Relaxed structures from a DFT study of interstitial F in LiTaO3 (R3c)

They can include metastable forms and reference structures, such as a clean host or a free molecule. Learned potentials proposed many of the starting structures, and made any amorphous part.

A periodic cell (1 F, 16 Li, 48 O and 16 Ta atoms, charge +1), relaxed in DD-RSH-CAM:
81
Lattice="5.1374 -8.8982 0 -5.1374 -8.8982 0 -5.1374 -2.9661 -9.201" pbc="T T T"
Ta -5.146 -14.807 -8.523
Ta -2.573 -10.375 -8.536
Ta -5.141 -5.923 -8.525
Ta -7.65 -10.466 -8.403
O -4.13 -16.084 -7.55
O -6.775 -15.051 -7.567
O -1.643 -15.076 -7.58
O -4.233 -10.585 -7.555
O -1.966 -8.844 -7.575
O -4.129 -7.206 -7.553
O -4.161 -19.57 -7.456
O -4.516 -13.288 -7.546
O -6.696 -11.768 -7.481
O -1.565 -11.645 -7.547
O -7.081 -8.888 -7.515
O -4.559 -4.406 -7.544
Li -5.111 -17.799 -6.983
Li -7.765 -13.397 -7.03
Li -2.548 -13.375 -6.958
Li -5.148 -8.832 -6.921
Ta -5.058 -11.798 -6.253
Ta -2.59 -16.306 -6.227
Ta -0.019 -11.859 -6.191
Ta -2.564 -7.421 -6.232
O -3.603 -17.587 -5.254
O -3.177 -14.774 -5.252
O -1.031 -13.179 -5.253
O -3.595 -8.681 -5.251
O -6.087 -7.631 -5.26
O -0.949 -7.637 -5.259
O -3.18 -5.868 -5.268
O -6.084 -13.157 -5.235
O -3.489 -12.057 -5.243
O -5.741 -10.338 -5.244
O -0.634 -10.341 -5.229
O -3.507 -3.2 -5.246
Li -5.146 -5.944 -4.78
Li -2.596 -19.244 -4.628
Li -5.087 -14.877 -4.612
Li -2.562 -10.337 -4.586
Ta -2.408 -4.414 -4.068
Ta -2.596 -13.309 -3.925
Ta -5.156 -8.874 -3.921
Ta -0.019 -8.889 -3.922
F 0.809 -13.455 -3.14
O -1.645 -18.016 -2.966
O -4.202 -13.569 -2.952
O -1.977 -11.796 -2.952
O 1.002 -10.167 -2.956
O -1.647 -9.103 -2.953
O -4.555 -7.313 -2.959
O -1.538 -5.728 -3.017
O -2.003 -2.933 -2.955
O -1.589 -14.616 -2.935
O -4.135 -10.142 -2.936
O 0.584 -7.359 -2.944
Li -2.567 -7.347 -2.387
Li -0.044 -11.78 -2.301
Li 2.508 -7.427 -2.331
Li -0.006 -2.946 -2.294
Ta -0.128 -14.833 -1.646
Ta 2.557 -10.361 -1.625
Ta -2.586 -10.345 -1.615
Ta -0.034 -5.913 -1.617
O -3.333 -5.61 -1.221
O -1.127 -16.145 -0.703
O -0.628 -13.251 -0.716
O 1.526 -11.625 -0.657
O -0.954 -10.575 -0.651
O 1.919 -8.843 -0.654
O -0.612 -4.366 -0.683
O -0.96 -1.695 -0.657
O -3.594 -11.643 -0.649
O -3.174 -8.828 -0.62
O -1.097 -7.18 -0.633
O 1.569 -6.153 -0.635
O 1.204 -15.201 -0.149
Li 0.012 -8.907 -0.137
Li -2.593 -13.317 -0.044
Li 2.616 -13.172 -0.05
Li -5.135 -8.893 -0.015

A periodic cell (1 F, 16 Li, 48 O and 16 Ta atoms, net moment 1 μB), relaxed in DD-RSH-CAM:
81
Lattice="5.1374 -8.8982 0 -5.1374 -8.8982 0 -5.1374 -2.9661 -9.201" pbc="T T T"
Li -2.588 -16.327 -9.16
Li -5.116 -11.877 -9.192
Li -0.007 -11.871 -9.163
Li -2.557 -7.43 -9.194
Ta -5.14 -14.831 -8.488
Ta -7.706 -10.414 -8.482
Ta -2.55 -10.402 -8.455
Ta -5.146 -5.951 -8.46
O -4.18 -19.558 -7.502
O -4.13 -16.142 -7.527
O -6.755 -15.051 -7.513
O -1.636 -15.107 -7.493
O -4.508 -13.313 -7.523
O -6.661 -11.684 -7.525
O -1.517 -11.699 -7.535
O -4.163 -10.606 -7.481
O -7.105 -8.888 -7.508
O -1.917 -8.844 -7.509
O -4.119 -7.229 -7.498
O -4.565 -4.425 -7.456
Li -5.09 -17.797 -7.034
Li -2.539 -13.363 -6.88
Li -5.131 -8.919 -6.863
Li -2.58 -4.434 -6.87
Ta -2.593 -16.35 -6.18
Ta -5.126 -11.889 -6.176
Ta -2.545 -7.421 -6.169
Ta 0.006 -11.918 -6.147
O -0.952 -10.133 -5.605
O -3.391 -3.287 -5.369
O -1.073 -13.234 -5.287
O -3.627 -17.695 -5.237
O -3.222 -14.855 -5.197
O -6.1 -13.176 -5.187
O -3.504 -12.118 -5.205
O -5.727 -10.355 -5.207
O -3.584 -8.692 -5.214
O -6.116 -7.677 -5.199
O -0.947 -7.582 -5.16
O -3.183 -5.907 -5.203
Li -7.658 -10.436 -4.614
Li -2.691 -10.379 -4.563
Li -5.15 -5.967 -4.585
Li -0.013 -5.917 -4.544
F -0.079 -11.219 -4.207
Ta -2.59 -13.393 -3.885
Ta -5.133 -8.896 -3.869
Ta 0.017 -8.86 -3.868
Ta -2.574 -4.463 -3.9
O -1.616 -9.209 -2.959
O -1.564 -18.007 -2.857
O -1.548 -14.665 -2.926
O -4.22 -13.617 -2.919
O 0.946 -13.575 -2.933
O -4.118 -10.2 -2.914
O -4.497 -7.367 -2.922
O 0.572 -7.359 -2.929
O -1.568 -5.722 -2.89
O -2.006 -2.889 -2.946
O -2.06 -11.907 -2.849
O 1.108 -9.933 -2.737
Li 0.006 -11.841 -2.348
Li -2.555 -7.434 -2.294
Li -0.013 -2.975 -2.315
Li 2.582 -7.434 -2.239
Ta 0.014 -14.835 -1.584
Ta -2.579 -10.417 -1.574
Ta -0.012 -5.922 -1.555
Ta 2.593 -10.382 -1.548
O -0.999 -16.1 -0.606
O -0.597 -13.304 -0.624
O -3.58 -11.681 -0.568
O 1.573 -11.677 -0.605
O -0.935 -10.624 -0.629
O -3.18 -8.873 -0.619
O -1.015 -7.246 -0.624
O -3.512 -6.171 -0.599
O 1.617 -6.175 -0.605
O -0.626 -4.414 -0.592
O -0.902 -1.725 -0.585
O 2.014 -8.85 -0.543

A periodic cell (1 F, 16 Li, 48 O and 16 Ta atoms, charge -1), relaxed in DD-RSH-CAM:
81
Lattice="5.1374 -8.8982 0 -5.1374 -8.8982 0 -5.1374 -2.9661 -9.201" pbc="T T T"
Li -7.69 -7.417 -9.193
Li -2.574 -7.437 -9.2
Li -0.001 -11.866 -9.045
Ta -5.142 -14.833 -8.474
Ta -7.723 -10.404 -8.461
Ta -2.547 -10.391 -8.459
Ta -5.146 -5.906 -8.457
O -1.976 -8.797 -7.559
O -4.163 -19.575 -7.481
O -4.157 -16.146 -7.518
O -1.667 -15.101 -7.547
O -6.77 -15.022 -7.522
O -4.491 -13.316 -7.524
O -6.643 -11.687 -7.545
O -1.523 -11.613 -7.471
O -4.175 -10.595 -7.498
O -7.092 -8.882 -7.503
O -4.153 -7.213 -7.493
O -4.603 -4.404 -7.472
Li -2.489 -13.337 -6.914
Li -0.027 -8.973 -6.935
Li -5.14 -8.901 -6.884
Li -2.629 -4.394 -6.913
Ta -2.588 -16.325 -6.184
Ta -5.123 -11.882 -6.183
Ta -2.564 -7.4 -6.185
Ta -0.002 -11.855 -5.978
O -1.154 -13.287 -5.396
O -0.662 -10.132 -5.428
O -3.325 -3.254 -5.41
O -3.563 -17.634 -5.212
O -3.242 -14.845 -5.196
O -6.072 -13.178 -5.189
O -3.5 -12.068 -5.21
O -5.735 -10.349 -5.219
O -3.574 -8.691 -5.215
O -6.097 -7.649 -5.214
O -0.965 -7.56 -5.189
O -3.21 -5.888 -5.223
Li -0.037 -14.852 -4.618
Li -7.663 -10.412 -4.612
Li -2.567 -10.332 -4.62
Li -0.001 -5.934 -4.521
F 0 -11.823 -3.995
Ta -2.583 -13.365 -3.913
Ta -5.14 -8.902 -3.874
Ta -0.006 -8.886 -3.919
Ta -2.56 -4.458 -3.915
O -1.63 -9.191 -2.954
O 0.578 -7.35 -2.953
O -2.007 -2.891 -2.953
O -1.602 -17.999 -2.895
O -1.516 -14.623 -2.944
O 1.06 -13.699 -2.86
O -4.207 -13.61 -2.95
O -4.156 -10.19 -2.896
O -4.507 -7.402 -2.9
O -1.536 -5.728 -2.942
O -2.128 -11.886 -2.838
O 1.062 -9.994 -2.839
Li -2.542 -7.418 -2.29
Li 2.542 -7.404 -2.283
Li -0.012 -2.994 -2.286
Li -0.035 -11.895 -2.217
Ta 0.022 -14.85 -1.581
Ta -2.59 -10.398 -1.58
Ta 2.566 -10.365 -1.579
Ta -0.004 -5.932 -1.585
O -1.003 -16.122 -0.601
O -0.595 -13.302 -0.638
O -3.59 -11.66 -0.562
O 1.552 -11.663 -0.625
O -0.948 -10.624 -0.63
O -3.184 -8.863 -0.609
O 1.976 -8.853 -0.566
O -1.02 -7.23 -0.639
O -3.52 -6.174 -0.566
O 1.627 -6.169 -0.639
O -0.613 -4.401 -0.636
O -0.947 -1.706 -0.602
Li -0.006 -8.89 0.001

A periodic cell (16 Li, 48 O and 16 Ta atoms), relaxed in HSE06:
80
Lattice="5.1374 -8.8982 0 -5.1374 -8.8982 0 -5.1374 -2.9661 -9.201" pbc="T T T"
Li -2.578 -16.312 -9.197
Ta -5.14 -14.825 -8.514
Ta -7.715 -10.363 -8.513
Ta -2.577 -10.365 -8.54
Ta -5.158 -5.924 -8.519
O -4.527 -13.288 -7.555
O -4.518 -4.379 -7.551
O -4.203 -19.481 -7.547
O -4.144 -16.123 -7.539
O -6.786 -15.038 -7.543
O -1.648 -15.032 -7.55
O -6.703 -11.673 -7.544
O -1.59 -11.639 -7.486
O -4.171 -10.576 -7.491
O -1.954 -8.877 -7.483
O -7.087 -8.834 -7.549
O -4.138 -7.214 -7.541
Li -5.131 -17.794 -6.895
Li -7.709 -13.334 -6.949
Li -2.593 -13.345 -6.889
Li -5.149 -8.869 -6.896
Ta -2.577 -16.301 -6.192
Ta -5.169 -11.869 -6.211
Ta 0.019 -11.871 -6.213
Ta -2.579 -7.374 -6.21
Li -2.586 -10.362 -5.524
O -3.193 -14.761 -5.252
O -3.507 -12.076 -5.261
O -0.613 -10.312 -5.26
O -3.6 -8.7 -5.263
O -3.588 -17.594 -5.236
O -6.145 -13.17 -5.231
O -0.999 -13.15 -5.231
O -5.77 -10.332 -5.24
O -6.081 -7.619 -5.236
O -0.954 -7.607 -5.224
O -3.214 -5.858 -5.239
O -3.493 -3.159 -5.234
Li -2.571 -19.239 -4.607
Li -5.115 -14.829 -4.609
Li -0.031 -14.842 -4.598
Ta -2.57 -13.303 -3.9
Ta -5.123 -8.911 -3.899
Ta -0.045 -8.895 -3.902
Ta -2.578 -4.434 -3.895
O -1.649 -18.002 -2.952
O -4.517 -7.359 -2.95
O 0.624 -7.348 -2.954
O -1.568 -14.639 -2.945
O -4.204 -13.543 -2.944
O 0.927 -13.547 -2.934
O -1.926 -11.831 -2.895
O -4.176 -10.194 -2.887
O 0.992 -10.184 -2.934
O -1.631 -9.068 -2.891
O -1.573 -5.736 -2.926
O -1.945 -2.906 -2.935
Li -2.565 -16.3 -2.425
Li 0 -11.849 -2.293
Li -2.589 -7.398 -2.282
Li -0.005 -2.967 -2.296
Ta -0.009 -14.822 -1.612
Ta -2.574 -10.371 -1.631
Ta 2.558 -10.365 -1.613
Ta 0 -5.932 -1.617
O -0.622 -4.383 -0.652
O -1 -16.135 -0.634
O -0.639 -13.301 -0.637
O -3.581 -11.661 -0.63
O 1.55 -11.674 -0.646
O -0.948 -10.592 -0.632
O -3.19 -8.832 -0.643
O 1.925 -8.844 -0.632
O -0.996 -7.218 -0.631
O -3.505 -6.133 -0.646
O 1.634 -6.12 -0.63
O -0.952 -1.672 -0.63
Li -2.588 -13.29 -0.047
Li -5.109 -8.894 -0.034
Li -0.03 -8.915 -0.019

A periodic cell (16 Li, 48 O and 16 Ta atoms), relaxed in DD-RSH-CAM:
80
Lattice="5.1374 -8.8982 0 -5.1374 -8.8982 0 -5.1374 -2.9661 -9.201" pbc="T T T"
Li -2.576 -16.307 -9.182
Ta -5.141 -14.817 -8.519
Ta -7.719 -10.359 -8.512
Ta -2.583 -10.368 -8.543
Ta -5.163 -5.927 -8.526
O -1.636 -15.051 -7.55
O -4.547 -4.379 -7.556
O -4.194 -19.493 -7.541
O -4.131 -16.102 -7.54
O -6.774 -15.05 -7.544
O -4.544 -13.288 -7.549
O -6.695 -11.655 -7.543
O -1.585 -11.62 -7.489
O -4.175 -10.592 -7.501
O -1.983 -8.871 -7.496
O -7.098 -8.832 -7.548
O -4.135 -7.193 -7.544
Li -7.721 -13.342 -6.956
Li -2.589 -13.345 -6.879
Li -5.137 -8.866 -6.894
Li -0.002 -8.893 -6.892
Ta -2.575 -16.299 -6.195
Ta -5.172 -11.867 -6.215
Ta 0.016 -11.87 -6.221
Ta -2.579 -7.376 -6.224
Li -2.585 -10.362 -5.461
O -3.513 -12.087 -5.266
O -0.599 -10.309 -5.269
O -3.607 -8.692 -5.269
O -3.594 -17.578 -5.234
O -3.172 -14.763 -5.243
O -6.155 -13.157 -5.232
O -1.012 -13.127 -5.232
O -5.75 -10.337 -5.234
O -6.094 -7.634 -5.234
O -0.972 -7.63 -5.232
O -3.197 -5.866 -5.244
O -3.508 -3.178 -5.236
Li -2.574 -19.242 -4.603
Li -5.12 -14.837 -4.622
Li -0.031 -14.84 -4.59
Ta -2.573 -13.298 -3.904
Ta -5.125 -8.904 -3.908
Ta -0.049 -8.895 -3.908
Ta -2.582 -4.439 -3.903
O -1.636 -18.016 -2.954
O 0.602 -7.345 -2.96
O -1.56 -14.622 -2.947
O -4.194 -13.553 -2.944
O 0.935 -13.566 -2.937
O -1.943 -11.828 -2.892
O -4.165 -10.176 -2.887
O 0.994 -10.164 -2.937
O -1.618 -9.077 -2.885
O -4.537 -7.362 -2.946
O -1.567 -5.721 -2.931
O -1.975 -2.905 -2.945
Li -2.571 -16.303 -2.459
Li 0.004 -11.853 -2.294
Li -2.583 -7.399 -2.277
Li -0.019 -2.962 -2.303
Ta -0.015 -14.819 -1.615
Ta -2.577 -10.367 -1.629
Ta 2.557 -10.362 -1.621
Ta -0.005 -5.927 -1.623
O 1.539 -11.656 -0.651
O -0.606 -4.382 -0.66
O -1.01 -16.115 -0.63
O -0.621 -13.298 -0.64
O -3.593 -11.643 -0.63
O -0.96 -10.604 -0.627
O -3.172 -8.83 -0.637
O 1.941 -8.844 -0.634
O -1.012 -7.198 -0.636
O -3.518 -6.147 -0.645
O 1.618 -6.133 -0.63
O -0.963 -1.692 -0.64
Li -2.593 -13.294 -0.056
Li -5.117 -8.896 -0.049
Li -0.026 -8.914 -0.011

A periodic cell (1 F, 16 Li, 48 O and 16 Ta atoms, charge +5), relaxed in HSE06:
81
Lattice="5.1374 -8.8982 0 -5.1374 -8.8982 0 -5.1374 -2.9661 -9.201" pbc="T T T"
Li -5.102 -3.031 -9.122
Ta -5.016 -14.822 -8.458
Ta -2.499 -10.421 -8.516
Ta -7.767 -10.328 -8.486
Ta -5.124 -5.964 -8.458
O -4.179 -19.529 -7.467
O -1.634 -15.091 -7.515
O -6.732 -14.981 -7.535
O -6.769 -11.734 -7.463
Li -5.079 -8.947 -7.497
O -4.1 -7.259 -7.479
O -4.541 -4.421 -7.458
O -4.16 -16.19 -7.439
O -4.442 -13.336 -7.382
O -1.588 -11.676 -7.358
O -4.126 -10.671 -7.408
O -7.033 -8.889 -7.438
O -1.957 -8.924 -7.378
Li -2.491 -13.384 -7.135
Li -0.011 -9 -6.821
Li -2.67 -4.43 -6.832
Ta -2.629 -16.392 -6.25
Ta -5.332 -11.847 -6.309
Ta -2.442 -7.26 -6.313
Ta 0.027 -11.914 -6.126
Li -2.302 -10.095 -5.807
O -3.222 -14.792 -5.18
O -6.094 -13.164 -5.155
O -5.669 -10.293 -5.194
O -0.551 -10.321 -5.217
O -3.552 -8.663 -5.157
O -3.151 -5.87 -5.219
O -3.485 -3.225 -5.155
O -3.543 -17.602 -5.143
O -0.994 -7.677 -5.138
O -6.09 -7.455 -5.148
O -1.037 -13.13 -5.049
O -3.588 -11.949 -4.815
Li -4.983 -5.822 -4.657
Li 2.478 -10.444 -4.522
Li -0.034 -5.978 -4.523
O -3.265 -10.875 -4.137
Ta -5.347 -8.701 -4.013
Ta -2.511 -4.485 -3.855
Ta -2.502 -13.705 -3.833
Ta -0.008 -8.966 -3.83
O -4.042 -10.598 -3.119
O -1.629 -18.04 -2.888
O 0.958 -13.692 -2.906
O 1.033 -10.241 -2.873
O -4.423 -7.534 -2.85
O 0.622 -7.426 -2.857
O -1.504 -5.781 -2.871
O -1.93 -2.956 -2.861
O -1.534 -14.879 -2.813
O -4.091 -13.622 -2.81
O -1.643 -9.23 -2.834
F -1.774 -12.04 -2.673
Li -2.535 -7.466 -2.458
Li 0.173 -11.973 -2.338
Li 2.492 -7.551 -2.197
Li -0.036 -3.198 -2.184
Ta 2.636 -10.423 -1.569
Ta 0.061 -14.862 -1.522
Ta 0.014 -6.012 -1.547
Ta -2.432 -10.339 -1.388
O -0.549 -13.34 -0.578
O -3.536 -11.67 -0.607
O 1.604 -11.707 -0.551
O -3.196 -8.885 -0.55
O 2.001 -8.881 -0.586
O -3.424 -6.139 -0.572
O -0.564 -4.436 -0.584
O -0.885 -1.724 -0.593
O -0.912 -16.178 -0.501
O -0.842 -10.543 -0.498
O -0.955 -7.271 -0.489
O 1.659 -6.2 -0.534
Li -2.558 -13.36 -0.203
Li 0.114 -8.857 -0.125
Li -2.456 -4.428 -0.127

A periodic cell (1 F, 16 Li, 48 O and 16 Ta atoms, charge +5, net moment 2 μB), relaxed in DD-RSH-CAM:
81
Lattice="5.1374 -8.8982 0 -5.1374 -8.8982 0 -5.1374 -2.9661 -9.201" pbc="T T T"
Li -5.106 -3.034 -9.127
Ta -5.009 -14.814 -8.458
Ta -2.504 -10.419 -8.529
Ta -7.76 -10.328 -8.485
Ta -5.125 -5.969 -8.462
O -4.167 -19.544 -7.47
O -1.628 -15.106 -7.52
O -6.726 -14.998 -7.538
O -6.751 -11.719 -7.462
O -4.093 -7.246 -7.483
O -4.56 -4.425 -7.462
O -4.154 -16.172 -7.433
O -4.452 -13.335 -7.383
O -1.586 -11.652 -7.356
O -4.118 -10.67 -7.401
O -7.054 -8.888 -7.435
Li -5.086 -8.937 -7.363
O -1.972 -8.924 -7.385
Li -2.476 -13.387 -7.106
Li -2.676 -4.436 -6.853
Li -0.013 -9 -6.844
Ta -5.329 -11.839 -6.306
Ta -2.432 -7.262 -6.314
Ta -2.632 -16.385 -6.246
Ta 0.033 -11.911 -6.132
Li -2.3 -10.146 -5.855
O -3.192 -14.784 -5.178
O -5.673 -10.281 -5.211
O -0.541 -10.32 -5.225
O -3.55 -8.684 -5.168
O -6.094 -7.481 -5.151
O -3.13 -5.869 -5.225
O -3.498 -3.237 -5.157
O -3.549 -17.584 -5.141
O -6.096 -13.136 -5.147
O -1.038 -13.12 -5.059
O -0.998 -7.687 -5.143
O -3.571 -11.93 -4.802
Li -4.976 -5.825 -4.668
Li 2.492 -10.442 -4.539
Li -0.024 -5.971 -4.522
O -3.26 -10.869 -4.123
Ta -5.357 -8.708 -4.003
Ta -2.513 -4.486 -3.857
Ta -2.492 -13.694 -3.829
Ta -0.012 -8.968 -3.834
O -4.044 -10.602 -3.128
O -1.639 -18.047 -2.896
O 0.966 -13.704 -2.907
O 1.026 -10.227 -2.866
O -4.437 -7.543 -2.851
O 0.595 -7.429 -2.859
O -1.5 -5.762 -2.873
O -1.956 -2.956 -2.859
O -1.524 -14.864 -2.82
O -4.081 -13.64 -2.816
O -1.637 -9.245 -2.828
F -1.789 -12.039 -2.671
Li -2.527 -7.466 -2.442
Li 0.168 -11.974 -2.335
Li 2.479 -7.545 -2.213
Li -0.042 -3.212 -2.189
Ta 2.627 -10.425 -1.571
Ta 0.06 -14.859 -1.523
Ta 0.015 -6.013 -1.549
Ta -2.424 -10.34 -1.378
O -0.533 -13.339 -0.58
O -3.537 -11.658 -0.606
O 1.596 -11.703 -0.554
O 2.009 -8.882 -0.586
O -3.438 -6.156 -0.568
O -0.552 -4.433 -0.596
O -0.903 -1.739 -0.595
O -0.921 -16.161 -0.502
O -0.844 -10.549 -0.49
O -3.178 -8.891 -0.538
O -0.97 -7.26 -0.504
O 1.654 -6.215 -0.546
Li -2.56 -13.366 -0.16
Li 0.111 -8.846 -0.124
Li -2.454 -4.43 -0.136
